Crystal record: Sn2Te3S (Fmm2)

Sn2Te3S was modelled from GeS2 (P42/nmc) by replacing Ge by Sn, then replacing 75% of the S by Te in an ordered pattern.

Structure relaxed by r2SCAN+D3(BJ) in a DFT program. Also run on that structure: the hybrid HISS. Relaxed separately: the hybrid HSE06+D3(BJ) and rVV10.

Computing times, on virtual CPUs of a shared AMD EPYC server
Method | k-points | One run
r2SCAN+D3(BJ) | 6×6×6 | 2.9 min on 2 CPUs
rVV10 | 6×6×6 | 2.1 min on 2 CPUs
HISS | 3×3×3 | 1.9 min on 2 CPUs
HSE06+D3(BJ) | 6×6×6 | 90 s on 16 CPUs
One run is the wall time to compute the 12-atom cell from scratch, at fixed geometry with those k-points, plus any analysis of its bands, orbitals and charges, which differs between methods.

Spin-orbit coupling is left out of the properties listed below, though the crystal holds Te. The formation energy's elemental references include the S8 molecule. HSE06+D3(BJ): In tests on layered crystals, this functional made a layer's own lattice about 1% too small, and put the layers about 3% too close. HISS is a doubly range-separated hybrid on PBE, with exact exchange only at middle range. The density of states is a broadened average over interpolated bands, and can be 20% or more from the value at the Fermi level itself.

The crystal is orthorhombic, Fmm2 (No. 42), with a = 8.255 Å, b = 8.261 Å, c = 24.052 Å. Its sites are Te 8b (1/4, 1/4, 0.3230), 4a (0, 0, 0.9225), 8b (1/4, 1/4, 0.0730), 4a (0, 0, 0.6716); S 4a (0, 0, 0.4368), 4a (0, 0, 0.1877); Sn 8c (0, 0.240, 0.4973), 8d (0.241, 0, 0.2474).

At 0 K, rVV10 finds no imaginary vibration at the zone centre. Its r2SCAN+D3(BJ) energy of mixing from SnS2 and SnTe2 in the P42/nmc structure is +20 meV/atom.

Property | r2SCAN+D3(BJ) | HSE06+D3(BJ) | rVV10 | HISS
Band gap (eV) | 0.10 | 0.57 | 0.00 | 0.79
Formation energy (eV/atom) | −0.202 | −0.190 | −0.143 | n/a
Volume per atom (Å³) | 34.17 | 32.00 | 34.84 | n/a
Bulk modulus (GPa) | 24 | n/a | 28 | n/a
Density of states within 0.4 eV of E_F (states/eV per atom) | n/a | n/a | 0.34 | n/a
Shear modulus (GPa) | 10 | n/a | 7 | n/a